Relaxed structures from a DFT study of interstitial Ar in Ga2O3 (C2/m)

They can include metastable forms and reference structures, such as a clean host or a free molecule. Learned potentials proposed many of the starting structures, and made any amorphous part.

A periodic cell (ArGa32O48, charge +2), relaxed in HSE06:
81
Lattice="7.5168 1.5199 -5.6385 -6.1282 7.5993 -0.0024 4.7396 7.5993 5.6432" pbc="T T T"
O 3.45 6.084 -5.279
Ga 5.257 6.031 -4.601
Ga 5.258 3.027 -4.531
O 7.295 2.926 -4.309
O 1.193 7.75 -4.312
Ga 2.119 6.155 -3.969
Ga 2.309 9.154 -3.764
O 4.884 4.523 -3.43
O 4.988 7.615 -3.428
O 4.943 1.537 -3.347
O 2.598 3.028 -2.241
O 2.52 6.132 -2.151
O 8.62 7.614 -2.151
O 2.547 12.196 -2.223
O 2.725 9.184 -2.055
Ga 5.475 4.561 -1.715
Ga 5.478 7.644 -1.657
Ga 5.499 10.712 -1.72
Ga -0.607 6.066 -1.61
Ga -0.652 9.121 -1.612
O 0.257 4.467 -1.455
O 6.43 9.175 -1.366
O 0.339 10.654 -1.395
O 6.452 12.234 -1.418
O 6.405 6.09 -1.321
O 0.366 7.618 -1.34
Ga 2.282 1.539 -1.076
Ga 2.152 4.482 -1.147
Ga 8.347 6.101 -1.002
Ga 2.255 7.687 -1.013
Ga 8.324 9.146 -1.004
Ga 2.213 10.752 -0.999
O 4.082 4.548 -0.445
O 4.166 10.799 -0.409
O -1.989 6.084 -0.344
O 4.253 7.704 -0.257
O -2.004 9.108 -0.34
O 4.122 13.755 -0.348
O 10.243 9.121 -0.195
O 8.15 10.633 0.348
O 2.076 2.978 0.35
O 1.516 5.536 0.417
O -4.134 7.59 0.354
O 8.159 7.629 0.395
O 2.115 9.228 0.392
O 2.079 12.214 0.378
O 2.385 6.615 0.598
Ga 4.175 5.921 0.829
Ga 4.069 9.363 0.806
Ga -2.176 7.602 1.013
Ga -2.206 10.614 1.063
Ga 3.991 12.257 1.075
Ga 3.873 15.242 1.133
O -0.271 10.642 1.338
O 5.901 6.091 1.443
O -0.29 7.613 1.373
O 5.841 9.15 1.432
O 5.891 12.23 1.378
O -0.446 4.406 1.488
Ga 0.725 2.999 1.626
Ga 6.834 10.684 1.649
Ga 6.852 7.642 1.71
Ga 0.727 9.125 1.652
Ga 0.748 12.133 1.682
Ga 0.369 5.99 1.843
O 3.667 4.605 2.155
O -2.577 9.105 2.187
O 3.646 10.656 2.151
O 3.66 13.731 2.249
Ar 3.414 7.685 2.702
O 1.143 9.114 3.437
O 1.256 12.13 3.43
O 1.236 15.198 3.455
Ga 4.011 10.542 3.952
Ga -2.07 12.242 3.96
O 5.114 9.104 4.327
O -0.991 13.693 4.302
Ga 0.917 13.639 4.545
Ga 0.825 10.631 4.589
Ga 4.548 7.588 5.168
O 2.702 10.572 5.285

A periodic cell (ArGa32O48, charge +1, net moment 1 μB), relaxed in HSE06:
81
Lattice="7.5168 1.5199 -5.6385 -6.1282 7.5993 -0.0024 4.7396 7.5993 5.6432" pbc="T T T"
O 3.426 6.113 -5.28
Ga 5.306 3.033 -4.644
Ga 5.266 6.086 -4.577
O 7.197 3.012 -4.315
O 1.069 7.58 -4.314
Ga 8.126 4.558 -3.995
Ga 2.068 6.071 -4.006
Ga 2.044 9.09 -3.976
O 4.898 1.514 -3.531
O 4.917 4.548 -3.468
O 4.986 7.649 -3.463
Ar 4.142 10.931 -2.618
O 8.264 4.593 -2.159
O 2.515 6.09 -2.226
O 8.689 7.56 -2.231
O 2.37 9.129 -2.169
O 2.6 3.069 -2.057
Ga -0.752 9.088 -1.776
Ga 5.431 4.618 -1.713
Ga -0.687 6.062 -1.689
Ga 5.363 7.693 -1.671
O 0.262 7.593 -1.457
O 0.309 4.557 -1.372
O 6.327 6.168 -1.358
O 6.462 9.135 -1.37
O 0.146 10.628 -1.412
O 6.469 12.161 -1.33
Ga 8.376 9.086 -1.128
Ga 2.188 1.512 -0.962
Ga 2.201 4.615 -0.997
Ga 8.249 6.105 -1.024
Ga 2.152 7.611 -1.034
Ga 1.969 10.634 -0.951
O -2.05 9.098 -0.478
Ga 5.88 10.63 -0.525
O 4.105 4.619 -0.389
O -2.055 6.064 -0.422
O 4.042 7.672 -0.356
O 10.202 9.135 -0.402
O 4.072 13.646 -0.397
O 4.084 10.637 -0.119
O 8.162 7.602 0.337
O 8.063 10.656 0.335
O 2.075 6.065 0.355
O -4.069 7.625 0.413
O 1.959 9.151 0.383
O 2.021 12.192 0.365
O 2.067 3.022 0.453
Ga -2.089 7.5 0.887
Ga -2.054 10.736 0.872
Ga 3.956 6.123 1.036
Ga 3.912 15.171 0.984
Ga 3.784 9.161 1.136
Ga 3.852 12.146 1.114
O -0.163 7.505 1.18
O -0.171 10.766 1.231
O -0.334 4.56 1.309
O 5.881 9.269 1.312
O 5.872 12.085 1.335
O 5.843 6.173 1.371
Ga 0.735 6.018 1.643
Ga 6.823 7.694 1.641
Ga 0.552 9.131 1.682
Ga 0.714 12.268 1.675
O -1.695 9.083 1.881
Ga 6.98 10.677 1.868
O 3.663 4.552 2.173
O 3.596 7.62 2.216
O 3.579 13.677 2.188
O 3.498 10.661 2.317
O 1.141 9.123 3.414
O 1.159 12.208 3.433
O 1.096 15.236 3.428
Ga 4.066 7.599 3.983
Ga 4.05 10.64 4.04
Ga -2.088 12.125 3.962
O 5.045 9.125 4.278
O -1.114 13.667 4.271
Ga 0.857 10.679 4.536
Ga 0.782 13.7 4.578
O 2.673 10.623 5.291

A periodic cell (ArGa32O48), relaxed in HSE06:
81
Lattice="7.5168 1.5199 -5.6385 -6.1282 7.5993 -0.0024 4.7396 7.5993 5.6432" pbc="T T T"
O 3.437 6.089 -5.278
Ga 5.263 2.999 -4.63
Ga 5.274 6.09 -4.612
O 7.16 2.938 -4.396
O 1.102 7.572 -4.265
Ga 7.959 4.536 -4.12
Ga 2.106 6.071 -3.973
Ga 2.081 9.088 -3.993
O 4.925 1.462 -3.5
O 5.002 4.542 -3.473
O 4.951 7.618 -3.462
Ar 3.798 12.139 -2.452
O 2.575 3.042 -2.185
O 7.645 4.54 -2.228
O 2.575 6.1 -2.206
O 8.648 7.498 -2.223
O 2.505 9.167 -2.209
Ga 5.617 4.531 -1.736
Ga -0.69 6.028 -1.705
Ga 5.336 7.657 -1.689
Ga -0.824 9.008 -1.723
Ga 5.591 10.618 -1.613
O 0.33 4.543 -1.411
O 0.272 7.558 -1.431
O 6.468 9.064 -1.343
O 6.485 12.195 -1.324
O 6.229 6.19 -1.182
O 0.101 10.462 -1.221
Ga 8.364 9.074 -1.073
Ga 2.183 1.549 -0.993
Ga 2.266 4.565 -1.041
Ga 8.113 6.114 -0.999
Ga 2.165 7.597 -1.045
Ga 1.976 10.569 -0.992
O 4.152 4.542 -0.401
O -2.026 6.092 -0.39
O 4.042 7.652 -0.366
O -2.073 9.103 -0.357
O 10.213 9.091 -0.417
O 4.138 10.607 -0.37
O 4.139 13.703 -0.384
O 2.087 6.052 0.342
O 8.178 7.59 0.347
O 2.048 12.161 0.296
O 2.004 3.038 0.426
O -4.073 7.619 0.39
O 2.017 9.115 0.354
O 8.163 10.633 0.357
Ga 4.035 6.118 0.975
Ga -2.136 7.584 1.013
Ga 3.934 9.145 1.019
Ga -2.039 10.672 0.958
Ga 3.967 12.15 0.976
Ga 3.948 15.148 0.992
O -0.343 4.619 1.246
O -0.209 7.549 1.296
O 5.929 6.14 1.426
O 5.853 9.143 1.385
O -0.175 10.68 1.391
O 5.857 12.157 1.385
Ga 0.749 6.044 1.623
Ga 6.88 7.662 1.691
Ga 0.681 9.098 1.667
Ga 6.848 10.648 1.688
Ga 0.764 12.21 1.688
O 3.874 4.662 2.158
O 3.598 7.619 2.175
O -2.162 9.065 2.171
O 3.553 10.659 2.169
O 3.561 13.638 2.167
O 1.147 9.09 3.436
O 1.201 12.188 3.458
O 1.215 15.255 3.46
Ga 4.053 7.637 3.943
Ga 4.045 10.655 3.929
Ga -1.952 12.241 3.991
O 5.04 9.149 4.236
O -1.035 13.769 4.313
Ga 0.856 10.642 4.582
Ga 0.859 13.727 4.593
O 2.714 10.632 5.244

A periodic cell (ArGa32O48, charge +2), relaxed in DD-RSH-CAM:
81
Lattice="7.5168 1.5199 -5.6385 -6.1282 7.5993 -0.0024 4.7396 7.5993 5.6432" pbc="T T T"
O 3.459 6.086 -5.261
Ga 5.266 6.027 -4.605
Ga 5.257 3.023 -4.538
O 7.297 2.922 -4.316
O 1.196 7.749 -4.318
Ga 2.112 6.151 -3.97
Ga 2.296 9.152 -3.769
O 4.93 4.518 -3.435
O 5.046 7.614 -3.434
O 4.974 1.534 -3.348
O 2.555 3.032 -2.235
O 2.505 12.19 -2.221
O 2.484 6.132 -2.149
O 8.575 7.614 -2.144
O 2.679 9.185 -2.057
Ga 5.478 4.556 -1.713
Ga 5.489 7.643 -1.655
Ga 5.505 10.712 -1.716
Ga -0.613 6.072 -1.615
Ga -0.654 9.122 -1.609
O 0.248 4.477 -1.44
O 6.424 9.177 -1.356
O 0.33 10.652 -1.379
O 6.448 12.233 -1.403
O 6.401 6.086 -1.324
O 0.357 7.619 -1.331
Ga 2.276 1.542 -1.066
Ga 2.138 4.484 -1.133
Ga 8.341 6.098 -0.999
Ga 2.248 7.689 -1.009
Ga 8.31 9.147 -0.996
Ga 2.206 10.75 -0.991
O 4.078 4.552 -0.455
O -1.997 6.091 -0.354
O 4.159 10.795 -0.424
O 4.116 13.748 -0.364
O 4.251 7.715 -0.274
O -2.01 9.107 -0.346
O 10.236 9.119 -0.192
O 2.083 2.974 0.365
O 1.544 5.54 0.438
O -4.123 7.592 0.368
O 8.164 7.629 0.407
O 2.122 9.228 0.401
O 8.153 10.629 0.362
O 2.083 12.214 0.384
O 2.416 6.599 0.567
Ga 4.187 5.912 0.818
Ga 4.074 9.367 0.794
Ga -2.163 7.603 1.011
Ga -2.196 10.611 1.058
Ga 3.995 12.256 1.064
Ga 3.872 15.243 1.127
O -0.261 10.642 1.34
O 5.908 6.096 1.427
O -0.274 7.612 1.368
O 5.846 9.148 1.42
O 5.894 12.228 1.371
O -0.431 4.41 1.456
Ga 0.718 2.997 1.623
Ga 6.85 7.644 1.712
Ga 0.729 9.126 1.654
Ga 6.828 10.683 1.651
Ga 0.746 12.138 1.68
Ga 0.371 5.988 1.832
O 3.683 10.659 2.147
O 3.709 4.601 2.152
O -2.531 9.106 2.185
O 3.696 13.733 2.239
Ar 3.404 7.679 2.701
O 1.115 9.112 3.443
O 1.212 12.134 3.434
O 1.197 15.202 3.463
Ga 4.018 10.551 3.951
Ga -2.058 12.241 3.961
O 5.107 9.111 4.343
O -0.996 13.694 4.323
Ga 0.823 10.632 4.594
Ga 0.911 13.641 4.555
Ga 4.533 7.592 5.166
O 2.694 10.574 5.27

A periodic cell (ArGa32O48, charge +1, net moment 1 μB), relaxed in DD-RSH-CAM:
81
Lattice="7.5168 1.5199 -5.6385 -6.1282 7.5993 -0.0024 4.7396 7.5993 5.6432" pbc="T T T"
O 3.437 6.116 -5.27
Ga 5.315 3.035 -4.652
Ga 5.278 6.078 -4.58
O 7.205 3.019 -4.313
O 1.08 7.577 -4.321
Ga 8.132 4.558 -3.984
Ga 2.068 6.069 -4.01
Ga 2.037 9.094 -3.984
O 4.95 1.512 -3.54
O 4.953 4.548 -3.47
O 5.026 7.647 -3.471
Ar 4.146 10.872 -2.589
O 2.479 6.09 -2.224
O 8.651 7.567 -2.228
O 2.321 9.13 -2.17
O 2.136 12.192 -2.153
O 2.557 3.071 -2.053
Ga -0.738 9.088 -1.78
Ga 5.428 4.622 -1.711
Ga -0.681 6.064 -1.691
Ga 5.379 7.692 -1.675
O 0.3 4.56 -1.355
O 6.326 6.166 -1.353
O 0.256 7.591 -1.433
O 0.135 10.635 -1.398
O 6.46 9.138 -1.348
O 6.465 12.166 -1.309
Ga 8.372 9.089 -1.122
Ga 2.188 1.508 -0.964
Ga 2.19 4.619 -0.997
Ga 8.249 6.105 -1.023
Ga 2.15 7.614 -1.04
Ga 1.952 10.638 -0.95
O -2.056 9.092 -0.512
Ga 5.88 10.635 -0.517
O 4.093 4.622 -0.399
O -2.058 6.063 -0.435
O 4.036 7.671 -0.378
O 10.199 9.138 -0.418
O 4.066 13.652 -0.407
O 4.099 10.641 -0.097
O 8.172 7.595 0.347
O 2.079 6.067 0.361
O -4.067 7.621 0.413
O 1.969 9.161 0.392
O 8.077 10.656 0.353
O 2.022 12.186 0.379
O 2.072 3.023 0.463
Ga -2.087 7.491 0.864
Ga -2.07 10.753 0.861
Ga 3.959 6.133 1.028
Ga 3.923 15.169 0.974
Ga 3.793 9.17 1.132
Ga 3.852 12.139 1.118
O -0.168 7.514 1.207
O -0.182 10.756 1.241
O -0.322 4.558 1.31
O 5.896 9.267 1.311
O 5.881 12.082 1.334
O 5.846 6.166 1.358
Ga 0.729 6.023 1.64
Ga 6.818 7.684 1.634
Ga 0.567 9.133 1.674
Ga 0.7 12.258 1.672
O -1.738 9.104 1.812
Ga 6.976 10.676 1.868
O 3.69 4.563 2.167
O 3.634 7.63 2.207
O 3.621 13.673 2.181
O 3.53 10.659 2.326
O 1.108 9.126 3.419
O 1.121 12.203 3.437
O 1.06 15.231 3.425
Ga 4.073 7.601 3.98
Ga 4.058 10.639 4.049
Ga -2.086 12.124 3.959
O 5.04 9.124 4.295
O -1.121 13.666 4.271
Ga 0.852 10.675 4.546
Ga 0.774 13.698 4.577
O 2.671 10.624 5.282

A periodic cell (ArGa32O48), relaxed in DD-RSH-CAM:
81
Lattice="7.5168 1.5199 -5.6385 -6.1282 7.5993 -0.0024 4.7396 7.5993 5.6432" pbc="T T T"
O 3.444 6.088 -5.266
Ga 5.271 2.997 -4.635
Ga 5.28 6.092 -4.618
O 7.166 2.94 -4.391
O 1.11 7.574 -4.272
Ga 7.957 4.535 -4.105
Ga 2.101 6.071 -3.973
Ga 2.077 9.09 -3.993
O 4.964 1.46 -3.501
O 5.044 4.542 -3.482
O 4.99 7.618 -3.466
Ar 3.801 12.147 -2.451
O 2.535 3.043 -2.183
O 7.652 4.537 -2.216
O 2.533 6.096 -2.2
O 8.609 7.5 -2.219
O 2.464 9.164 -2.203
Ga 5.626 4.534 -1.741
Ga -0.688 6.031 -1.701
Ga 5.342 7.658 -1.688
Ga -0.815 9.012 -1.72
Ga 5.589 10.619 -1.623
O 0.317 4.544 -1.4
O 0.264 7.559 -1.416
O 6.458 9.068 -1.338
O 6.48 12.192 -1.325
O 6.23 6.189 -1.199
O 0.1 10.47 -1.23
Ga 8.355 9.074 -1.069
Ga 2.177 1.552 -0.99
Ga 2.255 4.563 -1.034
Ga 8.107 6.112 -0.989
Ga 2.161 7.595 -1.041
Ga 1.97 10.569 -0.983
O 4.142 4.539 -0.406
O -2.034 6.094 -0.398
O 4.038 7.65 -0.376
O -2.078 9.105 -0.367
O 10.205 9.092 -0.428
O 4.141 10.61 -0.372
O 4.141 13.705 -0.382
O 2.05 12.162 0.31
O 2 3.035 0.429
O 2.089 6.053 0.355
O -4.068 7.618 0.399
O 8.183 7.586 0.354
O 2.026 9.12 0.361
O 8.174 10.632 0.368
Ga 4.035 6.116 0.975
Ga -2.133 7.587 1.009
Ga 3.947 9.146 1.011
Ga -2.033 10.675 0.95
Ga 3.975 12.15 0.976
Ga 3.956 15.146 0.989
O -0.339 4.613 1.248
O -0.205 7.552 1.295
O 5.935 6.139 1.401
O 5.866 9.142 1.376
O -0.169 10.675 1.375
O 5.868 12.157 1.375
Ga 0.738 6.043 1.623
Ga 6.875 7.658 1.69
Ga 0.681 9.098 1.666
Ga 6.845 10.649 1.685
Ga 0.75 12.208 1.688
O 3.907 4.662 2.156
O 3.641 7.621 2.169
O -2.148 9.066 2.163
O 3.595 10.656 2.165
O 3.599 13.639 2.167
O 1.108 9.09 3.439
O 1.155 12.19 3.461
O 1.173 15.254 3.463
Ga 4.057 7.635 3.945
Ga 4.05 10.653 3.931
Ga -1.948 12.237 3.993
O 5.03 9.146 4.248
O -1.041 13.767 4.313
Ga 0.85 10.643 4.588
Ga 0.851 13.728 4.6
O 2.704 10.632 5.228
